Relaxed structures: In5P3AsSb

One point defect at a time was put into In5P3AsSb: P vacancy (site 2 of 3); P vacancy (site 3 of 3). The perfect cell has 30 atoms. Its lattice was held, and the atoms relaxed.

A neutral P vacancy (site 2 of 3) in In5P3AsSb (Cm), 30-atom cell, relaxed in r2SCAN:
29
Lattice="7.1139 6.4435 -0.0056 -7.1139 6.4435 0.0056 -5.1811 0 9.1624" pbc="T T T"
In -0.283 4.296 0.052
Sb 2.524 4.296 0.424
Sb -4.459 6.197 0.619
Sb 2.655 8.838 0.614
In 3.288 6.485 1.948
In -3.826 8.55 1.954
P -1.244 0.069 2.287
P -1.244 8.523 2.287
P -1.362 4.296 2.427
In -3.992 4.296 2.892
In -1.061 10.739 3.491
In -0.544 2.178 3.678
In -0.544 6.413 3.678
P 1.988 6.414 4.153
P -5.126 8.621 4.159
In -4.431 2.231 5.214
In -4.431 6.36 5.214
In -4.508 10.739 5.494
P -1.915 2.116 5.861
P -1.915 6.475 5.861
P -1.931 10.739 5.871
In -1.326 4.296 7.112
In -8.383 6.436 7.213
In -1.269 8.599 7.208
As -5.774 2.19 7.614
As -5.774 6.401 7.614
As -5.88 10.739 7.752
In 1.869 6.479 9.116
In -5.245 8.556 9.122

A neutral P vacancy (site 2 of 3) in In5P3AsSb (Cm), 30-atom cell, relaxed in PBEsol:
29
Lattice="7.0807 6.4092 -0.004 -7.0807 6.4092 0.004 -5.1548 0 9.1215" pbc="T T T"
In -0.303 4.273 0.061
Sb 2.499 4.273 0.421
Sb -4.421 6.124 0.624
Sb 2.659 8.831 0.62
In 3.277 6.459 1.933
In -3.804 8.496 1.937
P -1.234 0.073 2.269
P -1.234 8.472 2.269
P -1.385 4.273 2.42
In -3.999 4.273 2.939
In -1.024 10.682 3.47
In -0.544 2.168 3.656
In -0.544 6.378 3.656
P 1.978 6.38 4.126
P -5.103 8.575 4.13
In -4.414 2.214 5.193
In -4.414 6.332 5.193
In -4.479 10.682 5.462
P -1.91 2.103 5.833
P -1.91 6.443 5.833
P -1.915 10.682 5.839
In -1.325 4.273 7.077
In -8.342 6.4 7.177
In -1.261 8.555 7.173
As -5.738 2.177 7.58
As -5.738 6.368 7.58
As -5.852 10.682 7.714
In 1.876 6.442 9.079
In -5.204 8.513 9.083

A neutral P vacancy (site 3 of 3) in In5P3AsSb (Cm), 30-atom cell, relaxed in r2SCAN:
29
Lattice="7.1139 6.4435 -0.0056 -7.1139 6.4435 0.0056 -5.1811 0 9.1624" pbc="T T T"
In -0.212 8.591 0.012
In -0.122 4.303 0.14
In 6.992 6.436 0.134
Sb 2.683 4.275 0.295
Sb -4.43 6.464 0.301
Sb 2.562 8.591 0.479
In -3.718 4.327 1.991
In 3.396 6.412 1.985
In -3.874 8.591 2.026
P -1.293 8.591 2.342
P -1.212 4.197 2.492
P -8.326 6.542 2.497
In -0.614 6.446 3.61
In -0.614 10.737 3.61
In -0.699 2.148 4.212
P -5.147 4.348 4.158
P 1.967 6.392 4.153
P -5.185 8.591 4.255
In -4.901 2.148 5.415
In -4.454 6.466 5.537
In -4.454 10.717 5.537
P -1.906 6.462 5.828
P -1.906 10.721 5.828
In -1.271 4.135 6.811
In -8.385 6.604 6.817
In -1.334 8.591 7.158
As -5.875 2.148 7.836
As -5.891 6.414 7.768
As -5.891 10.769 7.768

A neutral P vacancy (site 3 of 3) in In5P3AsSb (Cm), 30-atom cell, relaxed in PBEsol:
29
Lattice="7.0807 6.4092 -0.004 -7.0807 6.4092 0.004 -5.1548 0 9.1215" pbc="T T T"
In -0.216 8.546 0.011
In -0.122 4.283 0.144
In 6.959 6.399 0.14
Sb 2.678 4.255 0.28
Sb -4.403 6.427 0.284
Sb 2.551 8.546 0.479
In -3.698 4.308 1.988
In 3.383 6.374 1.984
In -3.867 8.546 2.015
P -1.296 8.546 2.332
P -1.202 4.178 2.488
P -8.283 6.504 2.492
In -0.607 6.42 3.604
In -0.607 10.671 3.604
P -5.119 4.325 4.142
P 1.962 6.357 4.138
In -0.694 2.136 4.17
P -5.164 8.546 4.24
In -4.816 2.136 5.403
In -4.434 6.429 5.516
In -4.434 10.663 5.516
P -1.897 6.417 5.811
P -1.897 10.674 5.811
In -1.283 4.074 6.755
In -8.363 6.608 6.759
In -1.32 8.546 7.124
As -5.882 6.38 7.732
As -5.882 10.711 7.732
As -5.838 2.136 7.804
